Relaxed structures: Mg2Pt9Ni

In Mg2Pt9Ni, one Mg atom in 8 was replaced by Li or Zn. All runs used one cell of 48 atoms, in which the atoms and the lattice relaxed.

Li substituting for Mg in Mg2Pt9Ni (P4/mmm), 1 in 8, spin-polarized, relaxed in r2SCAN:
{"group": "I4mm", "cell": {"a": 7.785, "c": 23.423}, "sites": [["Li", "2a", 0, 0, 0.1658], ["Mg", "2a", 0, 0, 0.3342], ["Mg", "2a", 0, 0, 0.6657], ["Mg", "2a", 0, 0, 0.8342], ["Mg", "4b", 0, 0.5, 0.1657], ["Mg", "4b", 0, 0.5, 0.3337], ["Ni", "2a", 0, 0, 0.0003], ["Ni", "2a", 0, 0, 0.5002], ["Ni", "4b", 0, 0.5, 0.0004], ["Pt", "8c", 0.2473, 0.2473, 0.1656], ["Pt", "8c", 0.2491, 0.2491, 0.5003], ["Pt", "8c", 0.2497, 0.2497, 0.8341], ["Pt", "8d", 0, 0.2482, 0.2493], ["Pt", "8d", 0, 0.2489, 0.081], ["Pt", "8d", 0, 0.2493, 0.4188], ["Pt", "8d", 0, 0.2497, 0.5816], ["Pt", "8d", 0, 0.2504, 0.7496], ["Pt", "8d", 0, 0.2506, 0.9196]]}

Li substituting for Mg in Mg2Pt9Ni (P4/mmm), 1 in 8, spin-polarized, relaxed in PBEsol:
{"group": "I4mm", "cell": {"a": 7.742, "c": 23.274}, "sites": [["Li", "2a", 0, 0, 0.166], ["Mg", "2a", 0, 0, 0.3344], ["Mg", "2a", 0, 0, 0.6655], ["Mg", "2a", 0, 0, 0.8341], ["Mg", "4b", 0, 0.5, 0.1656], ["Mg", "4b", 0, 0.5, 0.3338], ["Ni", "2a", 0, 0, 0.0002], ["Ni", "2a", 0, 0, 0.5002], ["Ni", "4b", 0, 0.5, 0.0004], ["Pt", "8c", 0.2476, 0.2476, 0.1655], ["Pt", "8c", 0.2496, 0.2496, 0.0003], ["Pt", "8c", 0.2498, 0.2498, 0.3342], ["Pt", "8d", 0, 0.248, 0.0815], ["Pt", "8d", 0, 0.2481, 0.2493], ["Pt", "8d", 0, 0.2501, 0.9192], ["Pt", "8d", 0, 0.2502, 0.4194], ["Pt", "8d", 0, 0.2505, 0.7496], ["Pt", "8d", 0, 0.2507, 0.5811]]}

Zn substituting for Mg in Mg2Pt9Ni (P4/mmm), 1 in 8, spin-polarized, relaxed in r2SCAN:
{"group": "I4mm", "cell": {"a": 7.794, "c": 23.436}, "sites": [["Mg", "2a", 0, 0, 0.3344], ["Mg", "2a", 0, 0, 0.666], ["Mg", "2a", 0, 0, 0.8344], ["Mg", "4b", 0, 0.5, 0.1658], ["Mg", "4b", 0, 0.5, 0.3337], ["Ni", "2a", 0, 0, 0.5001], ["Ni", "2a", 0, 0, 0.9997], ["Ni", "4b", 0, 0.5, 0.0007], ["Pt", "8c", 0.2477, 0.2477, 0.1656], ["Pt", "8c", 0.2486, 0.2486, 0.5001], ["Pt", "8c", 0.2495, 0.2495, 0.8343], ["Pt", "8d", 0, 0.2485, 0.2495], ["Pt", "8d", 0, 0.2489, 0.5816], ["Pt", "8d", 0, 0.2492, 0.4187], ["Pt", "8d", 0, 0.2497, 0.0806], ["Pt", "8d", 0, 0.2502, 0.7499], ["Pt", "8d", 0, 0.2509, 0.9197], ["Zn", "2a", 0, 0, 0.165]]}

Zn substituting for Mg in Mg2Pt9Ni (P4/mmm), 1 in 8, spin-polarized, relaxed in PBEsol:
{"group": "I4mm", "cell": {"a": 7.751, "c": 23.285}, "sites": [["Mg", "2a", 0, 0, 0.3347], ["Mg", "2a", 0, 0, 0.6658], ["Mg", "2a", 0, 0, 0.8343], ["Mg", "4b", 0, 0.5, 0.1657], ["Mg", "4b", 0, 0.5, 0.3339], ["Ni", "2a", 0, 0, 0.5001], ["Ni", "2a", 0, 0, 0.9998], ["Ni", "4b", 0, 0.5, 0.0006], ["Pt", "8c", 0.2485, 0.2485, 0.1655], ["Pt", "8c", 0.2499, 0.2499, 0.3344], ["Pt", "8c", 0.2499, 0.2499, 0.0001], ["Pt", "8d", 0, 0.2485, 0.2495], ["Pt", "8d", 0, 0.2491, 0.0811], ["Pt", "8d", 0, 0.2499, 0.581], ["Pt", "8d", 0, 0.2501, 0.4193], ["Pt", "8d", 0, 0.2502, 0.9193], ["Pt", "8d", 0, 0.2503, 0.7498], ["Zn", "2a", 0, 0, 0.165]]}
